Relaxed structures: Ca3PbF8

In Ca3PbF8, every Ca atom was replaced by Mg, Sr or Ba. Each began in the structure of Ca3PbF8, and the atoms and the lattice relaxed within its symmetry.

Ca3PbF8 (Pm-3m), relaxed in BLYP (Quantum ESPRESSO):
{"group": "Pm-3m", "cell": {"a": 5.685}, "sites": [["Ca", "3c", 0, 0.5, 0.5], ["F", "8g", 0.259, 0.259, 0.259], ["Pb", "1a", 0, 0, 0]]}

Ca3PbF8 (Pm-3m), relaxed in PBEsol+D3 (SIESTA):
{"group": "Pm-3m", "cell": {"a": 5.527}, "sites": [["Ca", "3c", 0, 0.5, 0.5], ["F", "8g", 0.2594, 0.2594, 0.2594], ["Pb", "1a", 0, 0, 0]]}

Mg3PbF8 (Pm-3m), unstable to distortion according to a learned potential, relaxed in BLYP (Quantum ESPRESSO):
{"group": "Pm-3m", "cell": {"a": 5.333}, "sites": [["F", "8g", 0.2664, 0.2664, 0.2664], ["Mg", "3c", 0, 0.5, 0.5], ["Pb", "1a", 0, 0, 0]]}

Mg3PbF8 (Pm-3m), unstable to distortion according to a learned potential, relaxed in PBEsol+D3 (SIESTA):
{"group": "Pm-3m", "cell": {"a": 5.227}, "sites": [["F", "8g", 0.2665, 0.2665, 0.2665], ["Mg", "3c", 0, 0.5, 0.5], ["Pb", "1a", 0, 0, 0]]}

Sr3PbF8 (Pm-3m), relaxed in PBE (VASP):
{"group": "Pm-3m", "cell": {"a": 5.897}, "sites": [["F", "8g", 0.2528, 0.2528, 0.2528], ["Pb", "1a", 0, 0, 0], ["Sr", "3c", 0, 0.5, 0.5]]}

Sr3PbF8 (Pm-3m), relaxed in BLYP (Quantum ESPRESSO):
{"group": "Pm-3m", "cell": {"a": 5.947}, "sites": [["F", "8g", 0.253, 0.253, 0.253], ["Pb", "1a", 0, 0, 0], ["Sr", "3c", 0, 0.5, 0.5]]}

Sr3PbF8 (Pm-3m), relaxed in PBEsol+D3 (SIESTA):
{"group": "Pm-3m", "cell": {"a": 5.756}, "sites": [["F", "8g", 0.2533, 0.2533, 0.2533], ["Pb", "1a", 0, 0, 0], ["Sr", "3c", 0, 0.5, 0.5]]}

Ba3PbF8 (Pm-3m), relaxed in PBE (VASP):
{"group": "Pm-3m", "cell": {"a": 6.177}, "sites": [["Ba", "3c", 0, 0.5, 0.5], ["F", "8g", 0.246, 0.246, 0.246], ["Pb", "1a", 0, 0, 0]]}

Ba3PbF8 (Pm-3m), relaxed in BLYP (Quantum ESPRESSO):
{"group": "Pm-3m", "cell": {"a": 6.269}, "sites": [["Ba", "3c", 0, 0.5, 0.5], ["F", "8g", 0.2455, 0.2455, 0.2455], ["Pb", "1a", 0, 0, 0]]}

Ba3PbF8 (Pm-3m), relaxed in PBEsol+D3 (SIESTA):
{"group": "Pm-3m", "cell": {"a": 6.033}, "sites": [["Ba", "3c", 0, 0.5, 0.5], ["F", "8g", 0.2456, 0.2456, 0.2456], ["Pb", "1a", 0, 0, 0]]}

Sr3PbF8 (Pm-3m), held on the lattice of Ca3PbF8, relaxed in PBE (VASP):
{"group": "Pm-3m", "cell": {"a": 5.644}, "sites": [["F", "8g", 0.2533, 0.2533, 0.2533], ["Pb", "1a", 0, 0, 0], ["Sr", "3c", 0, 0.5, 0.5]]}

Sr3PbF8 (Pm-3m), held on the lattice of Ca3PbF8, relaxed in BLYP (Quantum ESPRESSO):
{"group": "Pm-3m", "cell": {"a": 5.685}, "sites": [["F", "8g", 0.2536, 0.2536, 0.2536], ["Pb", "1a", 0, 0, 0], ["Sr", "3c", 0, 0.5, 0.5]]}

Sr3PbF8 (Pm-3m), held on the lattice of Ca3PbF8, relaxed in PBEsol+D3 (SIESTA):
{"group": "Pm-3m", "cell": {"a": 5.527}, "sites": [["F", "8g", 0.254, 0.254, 0.254], ["Pb", "1a", 0, 0, 0], ["Sr", "3c", 0, 0.5, 0.5]]}
